Relaxed structures: In7P5Sb2

One point defect at a time was put into In7P5Sb2: P vacancy (site 4 of 5); P vacancy (site 5 of 5); In vacancy (site 2 of 7). The perfect cell has 42 atoms. Its lattice was held, and the atoms relaxed.

A neutral P vacancy (site 4 of 5) in In7P5Sb2 (R3m), 42-atom cell, relaxed in r2SCAN:
41
Lattice="-0.0001 -7.4532 -0.0001 -6.4547 3.7265 -0.0001 -0.0007 2.484 -24.7109" pbc="T T T"
P -2.158 -3.724 -23.949
P -4.298 0.003 -23.949
P -0.001 -0.005 -23.949
In -2.131 -3.738 -21.385
In -4.325 -0.012 -21.385
In 0 0.025 -21.385
Sb -4.305 -2.483 -20.158
Sb -0.001 -2.486 -20.159
Sb -2.151 1.243 -20.158
In -0.001 -2.648 -17.267
In -4.448 -2.405 -17.267
In -2.008 1.321 -17.267
P -2.154 -1.245 -16.707
P -4.302 2.482 -16.707
In 0 -4.969 -14.587
In -2.152 -1.243 -14.157
In -4.303 2.484 -14.157
P -2.103 -3.755 -13.451
P -4.353 -0.029 -13.451
P 0 0.056 -13.451
In -2.103 -3.757 -10.903
In -4.353 -0.031 -10.903
In 0 0.054 -10.903
Sb -4.269 -2.506 -9.692
Sb -0.001 -2.447 -9.692
Sb -2.186 1.221 -9.692
In -4.299 -2.486 -6.837
In 0 -2.479 -6.838
In -2.156 1.241 -6.837
P 0 -4.968 -6.04
P -2.151 -1.241 -6.024
P -4.304 2.486 -6.024
In 0 -4.969 -3.451
In -2.151 -1.241 -3.441
In -4.304 2.485 -3.441
P -2.15 -3.727 -2.635
P -4.305 0 -2.635
P 0 0.002 -2.629
In -2.151 -3.726 -0.053
In -4.304 0 -0.053
In 0 0.002 -0.045

A neutral P vacancy (site 4 of 5) in In7P5Sb2 (R3m), 42-atom cell, relaxed in PBEsol (doubtful: it relaxed to a cell whose proportions differ from the given one's by over 8%):
41
Lattice="-0.0004 -7.4111 -0.0001 -6.4183 3.7052 -0.0001 -0.0005 2.47 -24.5943" pbc="T T T"
P -2.146 -3.702 -23.837
P -4.274 0.003 -23.837
P 0 -0.004 -23.837
In -2.109 -3.722 -21.29
In -4.309 -0.017 -21.29
In -6.418 3.743 -21.291
Sb -4.274 -2.473 -20.036
Sb 0 -2.462 -20.037
Sb -2.145 1.233 -20.036
In -0.001 -2.678 -17.153
In -4.464 -2.369 -17.153
In -1.957 1.336 -17.153
P -2.142 -1.238 -16.644
P -4.278 2.467 -16.644
In -0.001 -4.941 -14.538
In -2.141 -1.236 -14.1
In -4.28 2.469 -14.1
P -2.094 -3.733 -13.411
P -4.327 -0.028 -13.411
P -0.001 0.052 -13.411
In -2.09 -3.737 -10.879
In -4.33 -0.032 -10.879
In -0.001 0.056 -10.879
Sb -4.244 -2.493 -9.644
Sb -0.001 -2.431 -9.644
Sb -2.177 1.212 -9.644
In -4.275 -2.472 -6.796
In 0 -2.466 -6.797
In -2.144 1.233 -6.796
P 0 -4.94 -6.009
P -2.139 -1.235 -5.994
P -4.28 2.471 -5.994
In 0 -4.941 -3.43
In -2.139 -1.235 -3.421
In -4.279 2.471 -3.421
P -2.138 -3.706 -2.62
P -4.28 0 -2.62
P 0 0.002 -2.615
In -2.138 -3.705 -0.048
In -4.28 0.001 -0.048
In 0 0.003 -0.042

A neutral P vacancy (site 4 of 5) in In7P5Sb2 (R3m), 42-atom cell, relaxed in r2SCAN+D3(BJ):
41
Lattice="-0.0007 -7.4139 0 -6.421 3.7063 0 0.0004 2.4714 -24.6079" pbc="T T T"
P -2.147 -3.703 -23.841
P -4.274 0.004 -23.841
P 0 -0.004 -23.843
In -2.118 -3.718 -21.285
In -4.301 -0.012 -21.285
In 0 0.028 -21.287
Sb -4.284 -2.471 -20.058
Sb 0 -2.472 -20.06
Sb -2.138 1.237 -20.058
In 0 -2.653 -17.185
In -4.442 -2.381 -17.183
In -1.98 1.325 -17.183
P -2.142 -1.238 -16.642
P -4.28 2.469 -16.642
In -0.001 -4.942 -14.565
In -2.141 -1.236 -14.102
In -4.281 2.471 -14.102
P -2.086 -3.739 -13.405
P -4.337 -0.033 -13.405
P 0 0.064 -13.404
In -2.089 -3.742 -10.866
In -4.333 -0.035 -10.866
In 0 0.055 -10.866
Sb -4.246 -2.497 -9.655
Sb -0.001 -2.434 -9.656
Sb -2.178 1.211 -9.655
In -4.276 -2.473 -6.817
In 0 -2.465 -6.818
In -2.145 1.234 -6.817
P 0 -4.941 -6.018
P -2.14 -1.234 -6
P -4.281 2.473 -6
In 0 -4.942 -3.438
In -2.139 -1.234 -3.427
In -4.281 2.472 -3.427
P -2.139 -3.707 -2.622
P -4.282 0 -2.622
P 0 0.003 -2.614
In -2.14 -3.706 -0.049
In -4.282 0 -0.048
In 0 0.003 -0.038

A neutral P vacancy (site 5 of 5) in In7P5Sb2 (R3m), 42-atom cell, relaxed in r2SCAN:
41
Lattice="-0.0001 -7.4532 -0.0001 -6.4547 3.7265 -0.0001 -0.0007 2.484 -24.7109" pbc="T T T"
In -0.015 -4.964 -24.589
In -2.154 -1.256 -24.591
In -4.292 2.489 -24.591
P -4.305 -0.002 -23.875
P -0.001 -0.003 -23.875
In -2.153 -3.726 -22.672
In -4.303 0 -21.318
In -0.001 -0.001 -21.317
Sb -4.001 -2.66 -20.499
Sb -0.302 -2.66 -20.497
Sb -2.151 1.59 -20.496
In -4.253 -2.515 -17.618
In -0.05 -2.515 -17.617
In -2.151 1.299 -17.617
P -6.42 -1.263 -16.782
P -2.152 -1.205 -16.783
P -4.337 2.464 -16.782
In -6.442 -1.25 -14.192
In -2.152 -1.228 -14.193
In -4.317 2.477 -14.192
P -2.152 -3.727 -13.391
P -4.302 0 -13.349
P -0.001 0 -13.348
In -2.152 -3.731 -10.819
In -4.3 0.003 -10.784
In -0.002 0.002 -10.783
Sb -4.295 -2.488 -9.593
Sb -0.009 -2.489 -9.593
Sb -2.152 1.251 -9.578
In -4.302 -2.485 -6.725
In -0.003 -2.485 -6.725
In -2.152 1.245 -6.703
P -6.447 -1.239 -5.901
P -2.152 -1.248 -5.901
P -4.312 2.488 -5.901
In -6.447 -1.238 -3.301
In -2.152 -1.25 -3.302
In -4.312 2.489 -3.301
P -2.152 -3.753 -2.477
P -4.279 0.014 -2.477
P -0.025 0.014 -2.475

A neutral P vacancy (site 5 of 5) in In7P5Sb2 (R3m), 42-atom cell, relaxed in PBEsol (doubtful: it relaxed to a cell whose proportions differ from the given one's by over 8%):
41
Lattice="-0.0004 -7.4111 -0.0001 -6.4183 3.7052 -0.0001 -0.0005 2.47 -24.5943" pbc="T T T"
In -6.418 -1.237 -24.468
In -2.14 -1.235 -24.467
In -4.28 2.469 -24.468
P -4.28 -0.001 -23.731
P 0 0 -23.731
In -2.141 -3.701 -22.713
In -4.28 0.001 -21.177
In 0 0.001 -21.176
Sb -3.906 -2.685 -20.404
Sb -0.375 -2.686 -20.403
Sb -2.14 1.664 -20.4
In -4.229 -2.505 -17.538
In -0.051 -2.504 -17.538
In -2.14 1.287 -17.538
P -6.384 -1.26 -16.715
P -2.14 -1.201 -16.714
P -4.314 2.445 -16.714
In -6.405 -1.245 -14.14
In -2.14 -1.223 -14.14
In -4.293 2.46 -14.14
P -2.14 -3.708 -13.344
P -4.278 -0.002 -13.299
P -0.001 -0.002 -13.299
In -2.14 -3.71 -10.791
In -4.277 0.001 -10.752
In -0.002 0.001 -10.752
Sb -4.27 -2.476 -9.536
Sb -0.01 -2.476 -9.536
Sb -2.14 1.245 -9.523
In -4.277 -2.47 -6.672
In -0.003 -2.47 -6.672
In -2.14 1.24 -6.655
P -6.412 -1.231 -5.863
P -2.14 -1.237 -5.863
P -4.286 2.475 -5.863
In -6.412 -1.228 -3.272
In -2.14 -1.239 -3.273
In -4.286 2.478 -3.272
P -2.14 -3.724 -2.458
P -4.259 0.015 -2.457
P -0.02 0.015 -2.457

A neutral P vacancy (site 5 of 5) in In7P5Sb2 (R3m), 42-atom cell, relaxed in r2SCAN+D3(BJ):
41
Lattice="-0.0007 -7.4139 0 -6.421 3.7063 0 0.0004 2.4714 -24.6079" pbc="T T T"
In -0.026 -4.924 -24.469
In -2.144 -1.258 -24.481
In -4.261 2.49 -24.475
P -4.278 0.003 -23.771
P -0.005 0 -23.771
In -2.142 -3.704 -22.616
In -4.282 0.002 -21.223
In -6.419 3.703 -21.223
Sb -3.965 -2.656 -20.423
Sb -0.316 -2.661 -20.418
Sb -2.136 1.594 -20.413
In -4.229 -2.504 -17.557
In -0.05 -2.503 -17.554
In -2.139 1.291 -17.551
P -6.384 -1.259 -16.719
P -2.14 -1.199 -16.719
P -4.315 2.449 -16.719
In -6.407 -1.245 -14.139
In -2.14 -1.223 -14.14
In -4.293 2.463 -14.139
P -2.14 -3.709 -13.338
P -4.279 -0.001 -13.297
P -0.001 -0.001 -13.297
In -2.138 -3.712 -10.776
In -4.275 0.001 -10.742
In -0.001 0.001 -10.742
Sb -4.274 -2.477 -9.548
Sb -0.007 -2.477 -9.548
Sb -2.14 1.243 -9.532
In -4.279 -2.471 -6.694
In -0.004 -2.471 -6.694
In -2.141 1.239 -6.673
P -6.414 -1.232 -5.87
P -2.141 -1.24 -5.869
P -4.29 2.476 -5.871
In -6.411 -1.23 -3.279
In -2.14 -1.242 -3.279
In -4.293 2.478 -3.28
P -2.142 -3.733 -2.461
P -4.257 0.016 -2.457
P -0.025 0.017 -2.453

A neutral In vacancy (site 2 of 7) in In7P5Sb2 (R3m), 42-atom cell, spin-polarized, relaxed in r2SCAN:
41
Lattice="-0.0001 -7.4532 -0.0001 -6.4547 3.7265 -0.0001 -0.0007 2.484 -24.7109" pbc="T T T"
P -2.152 -3.73 -24.069
P -4.303 -0.003 -24.069
P -6.454 3.724 -24.07
In -2.151 -3.728 -21.55
In -4.304 -0.002 -21.55
In 0 -0.002 -21.55
Sb -4.303 -2.486 -20.322
Sb 0 -2.486 -20.32
Sb -2.152 1.24 -20.321
In -4.304 -2.486 -17.483
In 0 -2.487 -17.483
In -2.151 1.241 -17.483
P 0 -4.97 -16.683
P -2.152 -1.244 -16.686
P -4.303 2.483 -16.686
In 0 -4.97 -14.104
In -2.152 -1.243 -14.108
In -4.303 2.484 -14.108
P -2.154 -3.726 -13.316
P -4.302 0.001 -13.316
P 0 -0.003 -13.316
In -2.151 -3.727 -10.757
In -4.305 -0.001 -10.757
In 0 0.003 -10.757
Sb 0 -2.489 -9.552
Sb -2.148 1.245 -9.55
Sb -4.308 -2.482 -9.549
In -0.001 -2.562 -6.652
In -4.374 -2.441 -6.647
In -2.082 1.285 -6.65
P -2.151 -1.239 -6.019
P -4.304 2.487 -6.019
P -0.002 -4.965 -5.733
In -2.146 -1.238 -3.439
In -4.31 2.482 -3.439
P -2.167 -3.719 -2.734
P -4.295 0.002 -2.736
P -6.454 3.727 -2.736
In -2.139 -3.736 -0.21
In -4.314 -0.009 -0.211
In -6.454 3.737 -0.213

A neutral In vacancy (site 2 of 7) in In7P5Sb2 (R3m), 42-atom cell, spin-polarized, relaxed in PBEsol (doubtful):
41
Lattice="-0.0004 -7.4111 -0.0001 -6.4183 3.7052 -0.0001 -0.0005 2.47 -24.5943" pbc="T T T"
P -2.15 -3.712 -24.024
P -4.273 -0.007 -24.023
P -0.002 0.008 -24.023
In -2.145 -3.708 -21.515
In -4.276 -0.002 -21.514
In -0.001 0.006 -21.514
Sb -0.001 -2.469 -20.26
Sb -4.28 -2.47 -20.249
Sb -2.14 1.236 -20.249
In -4.28 -2.472 -17.413
In -0.001 -2.473 -17.422
In -2.139 1.234 -17.413
P -0.001 -4.941 -16.602
P -2.139 -1.237 -16.607
P -4.28 2.468 -16.608
In 0 -4.942 -14.025
In -2.139 -1.237 -14.033
In -4.28 2.469 -14.033
P -2.143 -3.705 -13.227
P -4.276 0.001 -13.227
P 0 -0.005 -13.226
In -2.137 -3.708 -10.673
In -4.281 -0.002 -10.673
In 0 0.003 -10.673
Sb -4.286 -2.466 -9.433
Sb 0 -2.479 -9.434
Sb -2.132 1.239 -9.432
In -4.362 -2.419 -6.525
In -6.417 1.14 -6.526
In -2.054 1.287 -6.524
P -2.138 -1.233 -5.953
P -4.278 2.473 -5.953
P -6.417 -1.232 -5.513
In -2.138 -1.236 -3.353
In -4.28 2.47 -3.353
P -2.041 -3.765 -2.825
P -4.379 -0.059 -2.827
P -0.001 0.117 -2.824
In -2.121 -3.719 -0.303
In -4.301 -0.014 -0.304
In -0.001 0.021 -0.302

A neutral In vacancy (site 2 of 7) in In7P5Sb2 (R3m), 42-atom cell, spin-polarized, relaxed in r2SCAN+D3(BJ):
41
Lattice="-0.0007 -7.4139 0 -6.421 3.7063 0 0.0004 2.4714 -24.6079" pbc="T T T"
P -2.144 -3.713 -23.98
P -4.276 -0.006 -23.98
P -6.42 3.708 -23.98
In -2.141 -3.71 -21.469
In -4.279 -0.003 -21.47
In -6.42 3.706 -21.47
Sb -4.281 -2.473 -20.235
Sb 0 -2.473 -20.239
Sb -2.14 1.234 -20.235
In -4.281 -2.473 -17.41
In 0 -2.474 -17.413
In -2.139 1.234 -17.41
P 0 -4.944 -16.612
P -2.14 -1.237 -16.616
P -4.281 2.469 -16.616
In 0 -4.943 -14.041
In -2.14 -1.237 -14.048
In -4.281 2.47 -14.048
P -2.143 -3.706 -13.257
P -4.278 0.001 -13.257
P 0 -0.003 -13.257
In -2.141 -3.707 -10.707
In -4.281 -0.001 -10.707
In 0 0.003 -10.708
Sb -4.287 -2.467 -9.494
Sb 0 -2.477 -9.499
Sb -2.135 1.24 -9.495
In -0.001 -2.555 -6.613
In -4.358 -2.424 -6.607
In -2.065 1.283 -6.608
P -2.14 -1.232 -5.994
P -4.282 2.474 -5.994
P -0.001 -4.937 -5.664
In -2.133 -1.233 -3.423
In -4.289 2.47 -3.423
P -2.127 -3.718 -2.742
P -4.299 -0.014 -2.743
P 0 0.035 -2.743
In -2.124 -3.72 -0.223
In -4.296 -0.013 -0.225
In -6.42 3.721 -0.226
